Relaxed structures: ZrAs2

Shear strain was applied to ZrAs2 between [100] and [010]. The strain is the decrease of the right angle between them, in hundredths of a radian. Only the atoms relaxed in the strained cells.

ZrAs2 (Pnma), relaxed in vdW-DF2 (SIESTA):
{"group": "Pnma", "cell": {"a": 7.124, "b": 3.871, "c": 9.443}, "sites": [["As", "4c", 0.0773, 0.75, 0.1525], ["As", "4c", 0.1176, 0.75, 0.5427], ["Zr", "4c", 0.2256, 0.75, 0.8393]]}

ZrAs2 (Pnma), +2.25% shear strain between [100] and [010], relaxed in r2SCAN (VASP):
{"group": "P2_1/c", "cell": {"a": 3.709, "b": 9.092, "c": 6.838, "beta": 91.29}, "sites": [["As", "4e", 0.2479, 0.1484, 0.0841], ["As", "4e", 0.2497, 0.5426, 0.1177], ["Zr", "4e", 0.2516, 0.6613, 0.7254]]}

ZrAs2 (Pnma), +2.25% shear strain between [100] and [010], relaxed in PBE (VASP):
{"group": "P2_1/c", "cell": {"a": 3.716, "b": 9.132, "c": 6.855, "beta": 91.29}, "sites": [["As", "4e", 0.2485, 0.1474, 0.0822], ["As", "4e", 0.2499, 0.5428, 0.1201], ["Zr", "4e", 0.251, 0.6619, 0.7282]]}

ZrAs2 (Pnma), +2.25% shear strain between [100] and [010], relaxed in vdW-DF2 (SIESTA):
{"group": "P2_1/c", "cell": {"a": 3.873, "b": 9.443, "c": 7.123, "beta": 91.29}, "sites": [["As", "4e", 0.2481, 0.1525, 0.0775], ["As", "4e", 0.25, 0.5426, 0.1177], ["Zr", "4e", 0.2519, 0.6607, 0.7257]]}

ZrAs2 (Pnma), +4.5% shear strain between [100] and [010], relaxed in r2SCAN (VASP):
{"group": "P2_1/c", "cell": {"a": 3.71, "b": 9.092, "c": 6.839, "beta": 92.58}, "sites": [["As", "4e", 0.2461, 0.1484, 0.0843], ["As", "4e", 0.2491, 0.5426, 0.1181], ["Zr", "4e", 0.253, 0.6612, 0.7261]]}

ZrAs2 (Pnma), +4.5% shear strain between [100] and [010], relaxed in PBE (VASP):
{"group": "P2_1/c", "cell": {"a": 3.717, "b": 9.132, "c": 6.856, "beta": 92.58}, "sites": [["As", "4e", 0.2472, 0.1474, 0.0823], ["As", "4e", 0.2496, 0.5429, 0.1205], ["Zr", "4e", 0.2517, 0.6618, 0.7289]]}

ZrAs2 (Pnma), +6.75% shear strain between [100] and [010], relaxed in r2SCAN (VASP):
{"group": "P2_1/c", "cell": {"a": 3.711, "b": 9.092, "c": 6.841, "beta": 93.87}, "sites": [["As", "4e", 0.2447, 0.1487, 0.0846], ["As", "4e", 0.2478, 0.5427, 0.1189], ["Zr", "4e", 0.2543, 0.661, 0.7273]]}

ZrAs2 (Pnma), +6.75% shear strain between [100] and [010], relaxed in PBE (VASP):
{"group": "P2_1/c", "cell": {"a": 3.718, "b": 9.132, "c": 6.858, "beta": 93.87}, "sites": [["As", "4e", 0.2461, 0.1477, 0.0825], ["As", "4e", 0.2488, 0.5431, 0.1212], ["Zr", "4e", 0.2524, 0.6616, 0.7301]]}
